Tetragonal In3AuBi4 from first principles

In3AuBi4 was built from In3GaSb4 (I-42m) by replacing Ga by Au, then replacing Sb by Bi.

The geometry is from r2SCAN (our DFT code, 500 eV cutoff) under symmetry constraints. Values from the hybrid HSE06 (our DFT code), PBEsol (our DFT code) and r2SCAN+SOC (our DFT code) follow a separate relaxation.

Computing times, on virtual CPUs of a shared AMD EPYC server
Method | k-points | One run
r2SCAN (our DFT code) | 8×8×8 | 2.9 min on 1 CPU
PBEsol (our DFT code) | 8×8×8 | 1.9 min on 1 CPU
MS-PBEl (VASP) | 8×8×8 | not given
r2SCAN+SOC (our DFT code) | 8×8×8 | 3 min on 4 CPUs
HSE06 (our DFT code) | 7×7×7 | 87 s on 16 CPUs
One run is the wall time to compute the 8-atom cell from scratch, at fixed geometry with those k-points, plus any analysis of its bands, orbitals and charges, which differs between methods.

HSE06 tends to make a metal's bands too wide and its moments too large, so a GGA is often nearer to measurement. The density of states is a broadened average over interpolated bands, and can be 20% or more from the value at the Fermi level itself.

Tetragonal, I-42m (No. 121), with a = 6.566 Å, c = 13.720 Å
Au 2b (0, 0, 1/2)
In 2a (0, 0, 0), 4d (0, 1/2, 1/4)
Bi 8i (0.262, 0.262, 0.1214)

Property | r2SCAN | HSE06 | PBEsol | r2SCAN+SOC
Formation energy (eV/atom) | 0.041 | 0.066 | 0.138 | 0.034
Volume per atom (Å³) | 36.97 | 36.88 | 36.29 | 37.45
Bulk modulus (GPa) | n/a | 39 | 39 | n/a
Density of states at E_F (states/eV per atom) | 0.51 | 0.44 | 0.52 | 0.41
Shear modulus (GPa) | n/a | n/a | 4 | n/a
Highest phonon at Γ (cm⁻¹) | 141 | 144 | 141 | n/a

It has no band gap in r2SCAN. It has none in HSE06 either. Local-orbital vdW-DF in the program SIESTA disagrees on the volume per atom, giving 41.46 Å³.

At 0 K, r2SCAN finds no imaginary vibration at the zone centre. In r2SCAN it is unstable against its elements.